Orthorhombic PtNi3Si8 from first principles

This crystal was derived from CoNi3Si8 (Cmmm; itself made from NiSi2 by substitution) by replacing Co by Pt.

How was it computed?
We optimised the atoms and lattice with plane-wave PBEsol, keeping the symmetry. For comparison we relaxed it with the machine-learned potential PET-OMat-S and r2SCAN.

Computing times, on virtual CPUs of a shared Intel Xeon (Granite Rapids) server
Method | k-points | One run
PBEsol | 5×5×9 | 79 s on 1 CPU
r2SCAN | 5×5×9 | 64 s on 1 CPU
PET-OMat-S | n/a | under 1 s on 1 CPU
One run is the wall time to compute the 12-atom cell from scratch, at fixed geometry with those k-points, plus any analysis of its bands, orbitals and charges, which differs between methods.

The density of states is a broadened average over interpolated bands, and can be 20% or more from the value at the Fermi level itself. The properties listed below are for a state with no moment on Ni.

Where are the atoms?
{"space_group": "Cmmm (No. 65)", "abc_angstrom": [7.719, 11.123, 3.86], "angles": [90, 90, 90], "sites": [["Si", "4i", 0, 0.1355, 0], ["Si", "4i", 0, 0.3762, 0], ["Si", "8q", 0.2595, 0.1295, 0.5], ["Pt", "2d", 0, 0, 0.5], ["Ni", "4e", 0.25, 0.25, 0], ["Ni", "2c", 0, 0.5, 0.5]]}

What does the calculation predict?
Formation energy (eV/atom): PBEsol gives −0.443, PET-OMat-S gives −0.353, r2SCAN gives −0.345
Volume per atom (Å³): PBEsol gives 13.81, PET-OMat-S gives 14.12, r2SCAN gives 13.82
Bulk modulus (GPa): PET-OMat-S gives 141
Density of states within 0.4 eV of E_F (states/eV per atom): PBEsol gives 0.30, r2SCAN gives 0.27

It has no band gap in PBEsol, and the states at the Fermi level are mainly Ni d and Si s. The tight-binding model GFN1-xTB has no result, as it relaxes the crystal to another structure.

What is known of its stability?
At 0 K, PET-OMat-S finds no imaginary vibration in a supercell of 24 atoms.